Computed properties of LiLuNiSn (F-43m)

The starting structure is a calculated one from the Open Quantum Materials Database.

Our DFT code relaxed the cell in HSE06, with our DFT code's soft PAW datasets, plane waves to 420 eV, Gaussian smearing of 0.02 eV. A copy was also relaxed with r2SCAN (our DFT code), the machine-learned potential SevenNet-l3i5 and OFR2 (VASP).

Computing times, on virtual CPUs of a shared AMD EPYC server
Method | k-points | One run
HSE06 (our DFT code) | 8×8×8 | 34 s on 4 CPUs
r2SCAN (our DFT code) | 8×8×8 | 20 s on 1 CPU
OFR2 (VASP) | 8×8×8 | not given
mBJ (VASP) | 8×8×8 | not given
SevenNet-l3i5 | n/a | under 1 s on 1 CPU
PBEsol+DMFT (w2dynamics) | 14×14×14 | not given
One run is the wall time to compute the 4-atom cell from scratch, at fixed geometry with those k-points, plus any analysis of its bands, orbitals and charges, which differs between methods. DMFT's k-points and times are for primitive cells, which can have fewer atoms, and one run covers its bands and all the iterations of its loop.

The properties listed below are for a state with no moment on Ni. OFR2 is an orbital-free form of r2SCAN, made for metals, which takes the density's Laplacian in place of the kinetic energy density. OFR2 typically makes a semiconductor's gap 1.0 eV too narrow.

Property | HSE06 | r2SCAN | SevenNet-l3i5 | OFR2
Band gap (eV) | 0.52 | 0.48 | n/a | 0.47
Formation energy (eV/atom) | −0.646 | −0.599 | −0.587 | −0.587
Volume per atom (Å³) | 16.68 | 16.54 | 16.76 | 16.27
Bulk modulus (GPa) | n/a | n/a | 96 | n/a
Harmonic-mean electron mass (m_e) | n/a | 0.663 | n/a | 0.705
Harmonic-mean hole mass (m_e) | n/a | 0.26 | n/a | 0.28
Shear modulus (GPa) | n/a | n/a | 40 | n/a
Debye temperature from elasticity (K) | n/a | n/a | 276 | n/a
Highest TO phonon at Γ (cm⁻¹) | 381 | 383 | 369 | n/a

In HSE06 the gap is indirect. LDA in our DFT code disagrees on the shear modulus, giving 73 GPa. PBEsol in the program VASP disagrees on the shear modulus, giving 67 GPa. Dynamical mean-field theory (PBEsol+DMFT in w2dynamics; U = 8.5 eV and J = 0.93 eV on Ni d; no 4f states) describes the paramagnet at 600 K. Such results depend on U and J, and a gap is typically 0.6 eV off. The paramagnet is an insulator, whose states are 34% Ni d just below the gap and 28% just above. It has a gap of about 0.3 eV and no large unscreened d moment.

At 0 K, HSE06 finds no imaginary vibration at the zone centre.

data_LiLuNiSn
_symmetry_space_group_name_H-M 'F-43m'
_symmetry_Int_Tables_number 216
_cell_length_a 6.438
_cell_length_b 6.438
_cell_length_c 6.438
_cell_angle_alpha 90
_cell_angle_beta 90
_cell_angle_gamma 90
loop_
_atom_site_label
_atom_site_fract_x
_atom_site_fract_y
_atom_site_fract_z
Li1 0 0 0
Ni1 0 0 0.5
Sn1 0.25 0.25 0.75
Lu1 0.25 0.25 0.25